Relaxed structures: Cr2B

In Cr2B, a fraction x of the B atoms was replaced by C. Every composition used one cell of 12 atoms with 4 of these sites, and the atoms and the lattice relaxed.

Cr8B3C (C2), relaxed in PBEsol (VASP):
{"group": "C2", "cell": {"a": 4.148, "b": 14.325, "c": 4.164, "beta": 119.28}, "sites": [["B", "2a", 0, 0.3744, 0], ["B", "2a", 0, 0.6252, 0], ["B", "2b", 0, 0.624, 0.5], ["C", "2b", 0, 0.8757, 0.5], ["Cr", "2a", 0, 0.0824, 0], ["Cr", "2a", 0, 0.9163, 0], ["Cr", "2b", 0, 0.1681, 0.5], ["Cr", "2b", 0, 0.3339, 0.5], ["Cr", "4c", 0.1613, 0.7515, 0.8265], ["Cr", "4c", 0.1709, 0.4985, 0.3347]]}

Cr4BC (Fdd2), relaxed in PBEsol (VASP):
{"group": "Fdd2", "cell": {"a": 4.121, "b": 7.262, "c": 14.216}, "sites": [["B", "8a", 0, 0, 0.6261], ["C", "8a", 0, 0, 0.3745], ["Cr", "8a", 0, 0, 0.0828], ["Cr", "8a", 0, 0, 0.9165], ["Cr", "16b", 0.0048, 0.1651, 0.5001]]}

Cr8BC3 (C2), relaxed in PBEsol (VASP):
{"group": "C2", "cell": {"a": 4.099, "b": 14.081, "c": 4.153, "beta": 118.67}, "sites": [["B", "2a", 0, 0.6259, 0], ["C", "2a", 0, 0.3742, 0], ["C", "2b", 0, 0.624, 0.5], ["C", "2b", 0, 0.8766, 0.5], ["Cr", "2a", 0, 0.0823, 0], ["Cr", "2a", 0, 0.9153, 0], ["Cr", "2b", 0, 0.1671, 0.5], ["Cr", "2b", 0, 0.3343, 0.5], ["Cr", "4c", 0.1663, 0.4984, 0.3336], ["Cr", "4c", 0.1667, 0.7518, 0.8256]]}

Cr2C (Fddd), relaxed in r2SCAN (VASP):
{"group": "Fddd", "origin": 2, "cell": {"a": 4.093, "b": 7.36, "c": 14.019}, "sites": [["C", "16g", 0.125, 0.125, 0.4984], ["Cr", "16f", 0.125, 0.2894, 0.625], ["Cr", "16g", 0.125, 0.125, 0.041]]}

Cr2C (Fddd), relaxed in PBEsol (VASP):
{"group": "Fddd", "origin": 2, "cell": {"a": 4.069, "b": 7.326, "c": 13.946}, "sites": [["C", "16g", 0.125, 0.125, 0.4987], ["Cr", "16f", 0.125, 0.2893, 0.625], ["Cr", "16g", 0.125, 0.125, 0.0409]]}
